Relaxed structures: C13H11Br2N2Sb

Biaxial strain was applied to C13H11Br2N2Sb in the (001) plane. Positive strain is tensile. The atoms and the rest of the lattice relaxed, so that the only stress is the imposed one.

C13H11Br2N2Sb (Cm), relaxed in r2SCAN:
{"group": "Cm", "cell": {"a": 8.006, "b": 16.561, "c": 5.757, "beta": 97.53}, "sites": [["Br", "4b", 0.0718, 0.3605, 0.82], ["C", "2a", 0.0372, 0.5, 0.3837], ["C", "4b", 0.0778, 0.0851, 0.1437], ["C", "4b", 0.0783, 0.1699, 0.1543], ["C", "4b", 0.1719, 0.041, 0.9925], ["C", "4b", 0.393, 0.3374, 0.4476], ["C", "4b", 0.48, 0.4568, 0.2921], ["C", "4b", 0.4869, 0.2915, 0.3075], ["H", "2a", 0.4186, 0, 0.4566], ["H", "4b", 0.0469, 0.4461, 0.278], ["H", "4b", 0.1504, 0.2043, 0.0417], ["H", "4b", 0.2479, 0.0745, 0.883], ["H", "4b", 0.3186, 0.3093, 0.5696], ["H", "4b", 0.4861, 0.2264, 0.322], ["N", "4b", 0.3886, 0.4175, 0.4385], ["Sb", "2a", 0.2328, 0.5, 0.6757]]}

C13H11Br2N2Sb (Cm), relaxed in PBEsol:
{"group": "Cm", "cell": {"a": 8.163, "b": 16.538, "c": 5.707, "beta": 96.11}, "sites": [["Br", "4b", 0.0727, 0.3608, 0.8206], ["C", "2a", 0.0428, 0.5, 0.3818], ["C", "4b", 0.0777, 0.1706, 0.1546], ["C", "4b", 0.079, 0.0856, 0.1442], ["C", "4b", 0.178, 0.0412, 0.9974], ["C", "4b", 0.3868, 0.3373, 0.4454], ["C", "4b", 0.4786, 0.4567, 0.2907], ["C", "4b", 0.4825, 0.291, 0.3064], ["H", "2a", 0.4246, 0, 0.457], ["H", "4b", 0.0543, 0.4455, 0.2743], ["H", "4b", 0.1516, 0.206, 0.042], ["H", "4b", 0.2592, 0.075, 0.8912], ["H", "4b", 0.3085, 0.3096, 0.5682], ["H", "4b", 0.4807, 0.2251, 0.321], ["N", "4b", 0.3843, 0.4176, 0.4358], ["Sb", "2a", 0.2304, 0.5, 0.6745]]}

C13H11Br2N2Sb (Cm), -0.8% biaxial strain in the (001) plane, relaxed in r2SCAN:
{"group": "Cm", "cell": {"a": 7.95, "b": 16.453, "c": 5.802, "beta": 97.57}, "sites": [["Br", "4b", 0.4288, 0.1399, 0.1809], ["C", "2a", 0.4644, 0, 0.615], ["C", "4b", 0.0124, 0.2098, 0.6926], ["C", "4b", 0.0199, 0.0434, 0.7084], ["C", "4b", 0.1063, 0.1636, 0.5527], ["C", "4b", 0.3283, 0.4587, 0.0075], ["C", "4b", 0.4214, 0.329, 0.8457], ["C", "4b", 0.4222, 0.4143, 0.8565], ["H", "2a", 0.0837, 0.5, 0.5424], ["H", "4b", 0.0129, 0.2754, 0.6779], ["H", "4b", 0.1803, 0.1919, 0.4306], ["H", "4b", 0.2525, 0.425, 0.1169], ["H", "4b", 0.3493, 0.2944, 0.958], ["H", "4b", 0.4549, 0.0542, 0.7201], ["N", "4b", 0.111, 0.083, 0.5621], ["Sb", "2a", 0.2668, 0, 0.3257]]}

C13H11Br2N2Sb (Cm), -0.8% biaxial strain in the (001) plane, relaxed in PBEsol:
{"group": "Cm", "cell": {"a": 8.095, "b": 16.408, "c": 5.764, "beta": 96.09}, "sites": [["Br", "4b", 0.0734, 0.3603, 0.8217], ["C", "2a", 0.0408, 0.5, 0.3865], ["C", "4b", 0.0779, 0.1719, 0.1537], ["C", "4b", 0.0794, 0.0862, 0.1436], ["C", "4b", 0.1781, 0.0416, 0.9968], ["C", "4b", 0.3873, 0.3361, 0.4442], ["C", "4b", 0.4791, 0.4564, 0.2901], ["C", "4b", 0.4827, 0.2894, 0.3049], ["H", "2a", 0.4222, 0, 0.4628], ["H", "4b", 0.0517, 0.4451, 0.2797], ["H", "4b", 0.1515, 0.2076, 0.041], ["H", "4b", 0.2591, 0.0756, 0.8903], ["H", "4b", 0.3092, 0.3081, 0.5668], ["H", "4b", 0.4807, 0.223, 0.3188], ["N", "4b", 0.3849, 0.417, 0.435], ["Sb", "2a", 0.2318, 0.5, 0.6741]]}

C13H11Br2N2Sb (Cm), -0.8% biaxial strain in the (001) plane, relaxed in HSE06:
{"group": "Cm", "cell": {"a": 8.523, "b": 16.431, "c": 6.106, "beta": 93.1}, "sites": [["Br", "4b", 0.432, 0.1368, 0.1999], ["C", "2a", 0.4426, 0, 0.6151], ["C", "4b", 0.0205, 0.2097, 0.698], ["C", "4b", 0.0221, 0.0435, 0.708], ["C", "4b", 0.1145, 0.1632, 0.5659], ["C", "4b", 0.3242, 0.4588, 0.9847], ["C", "4b", 0.423, 0.4144, 0.8464], ["C", "4b", 0.4255, 0.329, 0.8392], ["H", "2a", 0.058, 0.5, 0.5476], ["H", "4b", 0.0238, 0.2754, 0.6864], ["H", "4b", 0.1915, 0.1914, 0.4522], ["H", "4b", 0.246, 0.4253, 0.0861], ["H", "4b", 0.3529, 0.2942, 0.9456], ["H", "4b", 0.4279, 0.0542, 0.7142], ["N", "4b", 0.1161, 0.0829, 0.5725], ["Sb", "2a", 0.2741, 0, 0.3423]]}

C13H11Br2N2Sb (Cm), +0.8% biaxial strain in the (001) plane, relaxed in r2SCAN:
{"group": "Cm", "cell": {"a": 8.077, "b": 16.718, "c": 5.7, "beta": 97.21}, "sites": [["Br", "4b", 0.4251, 0.1388, 0.1745], ["C", "2a", 0.4624, 0, 0.6131], ["C", "4b", 0.0144, 0.2066, 0.6942], ["C", "4b", 0.0204, 0.0428, 0.7092], ["C", "4b", 0.1092, 0.161, 0.5544], ["C", "4b", 0.3261, 0.4594, 0.0077], ["C", "4b", 0.4215, 0.3316, 0.8468], ["C", "4b", 0.4216, 0.4156, 0.8572], ["H", "2a", 0.0791, 0.5, 0.5364], ["H", "4b", 0.0156, 0.2711, 0.6799], ["H", "4b", 0.1848, 0.1888, 0.4327], ["H", "4b", 0.249, 0.4262, 0.1165], ["H", "4b", 0.3486, 0.2975, 0.9591], ["H", "4b", 0.4536, 0.0534, 0.72], ["N", "4b", 0.1131, 0.0817, 0.5633], ["Sb", "2a", 0.2671, 0, 0.3224]]}

C13H11Br2N2Sb (Cm), +0.8% biaxial strain in the (001) plane, relaxed in PBEsol:
{"group": "Cm", "cell": {"a": 8.225, "b": 16.673, "c": 5.663, "beta": 95.6}, "sites": [["Br", "4b", 0.075, 0.3614, 0.826], ["C", "2a", 0.0432, 0.5, 0.386], ["C", "4b", 0.0778, 0.1693, 0.153], ["C", "4b", 0.0794, 0.0849, 0.1428], ["C", "4b", 0.1792, 0.0409, 0.996], ["C", "4b", 0.3853, 0.3387, 0.4441], ["C", "4b", 0.4781, 0.4571, 0.2894], ["C", "4b", 0.4816, 0.2927, 0.3048], ["H", "2a", 0.4265, 0, 0.4648], ["H", "4b", 0.054, 0.4459, 0.2775], ["H", "4b", 0.1523, 0.2043, 0.0404], ["H", "4b", 0.2609, 0.0744, 0.8899], ["H", "4b", 0.3063, 0.3113, 0.5671], ["H", "4b", 0.4796, 0.2273, 0.319], ["N", "4b", 0.3831, 0.4183, 0.4346], ["Sb", "2a", 0.2302, 0.5, 0.6769]]}

C13H11Br2N2Sb (Cm), +0.8% biaxial strain in the (001) plane, relaxed in HSE06:
{"group": "Cm", "cell": {"a": 8.664, "b": 16.696, "c": 6.008, "beta": 92.24}, "sites": [["Br", "4b", 0.0686, 0.3644, 0.8046], ["C", "2a", 0.0591, 0.5, 0.3849], ["C", "4b", 0.0751, 0.1683, 0.1606], ["C", "4b", 0.0779, 0.0843, 0.1535], ["C", "4b", 0.1786, 0.0405, 0.0162], ["C", "4b", 0.3824, 0.3394, 0.4326], ["C", "4b", 0.477, 0.4571, 0.2912], ["C", "4b", 0.4781, 0.2936, 0.3011], ["H", "2a", 0.4454, 0, 0.4551], ["H", "4b", 0.0739, 0.4466, 0.2841], ["H", "4b", 0.1493, 0.2025, 0.0548], ["H", "4b", 0.2581, 0.0735, 0.9156], ["H", "4b", 0.3039, 0.3117, 0.5458], ["H", "4b", 0.4745, 0.229, 0.3125], ["N", "4b", 0.3812, 0.4184, 0.4261], ["Sb", "2a", 0.2234, 0.5, 0.6598]]}

C13H11Br2N2Sb (Cm), +1.6% biaxial strain in the (001) plane, relaxed in r2SCAN:
{"group": "Cm", "cell": {"a": 8.141, "b": 16.851, "c": 5.643, "beta": 96.86}, "sites": [["Br", "4b", 0.4248, 0.1384, 0.1725], ["C", "2a", 0.4614, 0, 0.6129], ["C", "4b", 0.0143, 0.2049, 0.6934], ["C", "4b", 0.0209, 0.0424, 0.7096], ["C", "4b", 0.1097, 0.1597, 0.5533], ["C", "4b", 0.3264, 0.4597, 0.0103], ["C", "4b", 0.4214, 0.3329, 0.8473], ["C", "4b", 0.4219, 0.4163, 0.8584], ["H", "2a", 0.0771, 0.5, 0.5347], ["H", "4b", 0.0152, 0.2689, 0.6785], ["H", "4b", 0.1855, 0.1873, 0.431], ["H", "4b", 0.2495, 0.4268, 0.12], ["H", "4b", 0.3481, 0.2991, 0.96], ["H", "4b", 0.4525, 0.053, 0.7207], ["N", "4b", 0.1138, 0.081, 0.5627], ["Sb", "2a", 0.2683, 0, 0.3203]]}

C13H11Br2N2Sb (Cm), +1.6% biaxial strain in the (001) plane, relaxed in PBEsol:
{"group": "Cm", "cell": {"a": 8.292, "b": 16.805, "c": 5.636, "beta": 95.26}, "sites": [["Br", "4b", 0.4258, 0.138, 0.1753], ["C", "2a", 0.4566, 0, 0.617], ["C", "4b", 0.0195, 0.2057, 0.6958], ["C", "4b", 0.0224, 0.0426, 0.7109], ["C", "4b", 0.1173, 0.1601, 0.5585], ["C", "4b", 0.3176, 0.4594, 0.9993], ["C", "4b", 0.4194, 0.4158, 0.8552], ["C", "4b", 0.4213, 0.3321, 0.8452], ["H", "2a", 0.0727, 0.5, 0.538], ["H", "4b", 0.0218, 0.2706, 0.6818], ["H", "4b", 0.1977, 0.1872, 0.437], ["H", "4b", 0.2342, 0.4262, 0.1027], ["H", "4b", 0.3453, 0.2973, 0.9561], ["H", "4b", 0.4453, 0.0537, 0.726], ["N", "4b", 0.1191, 0.0811, 0.5677], ["Sb", "2a", 0.2722, 0, 0.325]]}

C13H11Br2N2Sb (Cm), +1.6% biaxial strain in the (001) plane, relaxed in HSE06:
{"group": "Cm", "cell": {"a": 8.736, "b": 16.828, "c": 5.971, "beta": 91.9}, "sites": [["Br", "4b", 0.0694, 0.3651, 0.8064], ["C", "2a", 0.0607, 0.5, 0.385], ["C", "4b", 0.0749, 0.167, 0.1604], ["C", "4b", 0.0779, 0.0837, 0.1535], ["C", "4b", 0.1789, 0.0402, 0.0163], ["C", "4b", 0.3815, 0.3407, 0.4321], ["C", "4b", 0.4767, 0.4575, 0.2912], ["C", "4b", 0.4774, 0.2952, 0.3006], ["H", "2a", 0.4478, 0, 0.4561], ["H", "4b", 0.0757, 0.447, 0.2838], ["H", "4b", 0.1493, 0.201, 0.0546], ["H", "4b", 0.2586, 0.0729, 0.9159], ["H", "4b", 0.3025, 0.3132, 0.5451], ["H", "4b", 0.4736, 0.2311, 0.3117], ["N", "4b", 0.3805, 0.4191, 0.4259], ["Sb", "2a", 0.2228, 0.5, 0.661]]}

C13H11Br2N2Sb (Cm), +1.6% biaxial strain in the (001) plane, other dimensions held, relaxed in r2SCAN:
{"group": "Cm", "cell": {"a": 8.146, "b": 16.851, "c": 5.747, "beta": 97.63}, "sites": [["Br", "4b", 0.0758, 0.3627, 0.8194], ["C", "2a", 0.0412, 0.5, 0.3814], ["C", "4b", 0.0769, 0.1671, 0.1558], ["C", "4b", 0.0776, 0.0838, 0.1463], ["C", "4b", 0.1731, 0.0403, 0.9989], ["C", "4b", 0.3906, 0.3402, 0.4438], ["C", "4b", 0.4796, 0.4576, 0.2922], ["C", "4b", 0.4844, 0.295, 0.3058], ["H", "2a", 0.4248, 0, 0.4547], ["H", "4b", 0.0506, 0.447, 0.2757], ["H", "4b", 0.149, 0.201, 0.0449], ["H", "4b", 0.2498, 0.0731, 0.892], ["H", "4b", 0.3154, 0.3127, 0.5635], ["H", "4b", 0.4826, 0.231, 0.3194], ["N", "4b", 0.3874, 0.419, 0.4357], ["Sb", "2a", 0.2335, 0.5, 0.6738]]}

C13H11Br2N2Sb (Cm), +1.6% biaxial strain in the (001) plane, other dimensions held, relaxed in PBEsol:
{"group": "Cm", "cell": {"a": 8.295, "b": 16.805, "c": 5.71, "beta": 96.19}, "sites": [["Br", "4b", 0.4248, 0.1371, 0.1825], ["C", "2a", 0.4526, 0, 0.6222], ["C", "4b", 0.0186, 0.2057, 0.6932], ["C", "4b", 0.0222, 0.0426, 0.7089], ["C", "4b", 0.1136, 0.16, 0.5557], ["C", "4b", 0.3237, 0.4594, 0.9987], ["C", "4b", 0.4223, 0.4157, 0.8538], ["C", "4b", 0.424, 0.332, 0.8436], ["H", "2a", 0.0693, 0.5, 0.5484], ["H", "4b", 0.0205, 0.2706, 0.6784], ["H", "4b", 0.1916, 0.1872, 0.4341], ["H", "4b", 0.2432, 0.4263, 0.1038], ["H", "4b", 0.3506, 0.2972, 0.9551], ["H", "4b", 0.4408, 0.0537, 0.7293], ["N", "4b", 0.116, 0.081, 0.5653], ["Sb", "2a", 0.2694, 0, 0.3276]]}

C13H11Br2N2Sb (Cm), +1.6% biaxial strain in the (001) plane, other dimensions held, relaxed in HSE06:
{"group": "Cm", "cell": {"a": 8.736, "b": 16.828, "c": 6.067, "beta": 92.61}, "sites": [["Br", "4b", 0.0719, 0.366, 0.801], ["C", "2a", 0.0624, 0.5, 0.3832], ["C", "4b", 0.0733, 0.1671, 0.162], ["C", "4b", 0.0767, 0.0837, 0.1559], ["C", "4b", 0.1767, 0.0402, 0.0209], ["C", "4b", 0.3827, 0.3407, 0.4305], ["C", "4b", 0.477, 0.4575, 0.2919], ["C", "4b", 0.477, 0.2951, 0.3002], ["H", "2a", 0.4496, 0, 0.4516], ["H", "4b", 0.0772, 0.447, 0.2836], ["H", "4b", 0.1465, 0.201, 0.0572], ["H", "4b", 0.2554, 0.0729, 0.9217], ["H", "4b", 0.3048, 0.3132, 0.542], ["H", "4b", 0.473, 0.231, 0.3108], ["N", "4b", 0.382, 0.4191, 0.4248], ["Sb", "2a", 0.2252, 0.5, 0.6571]]}
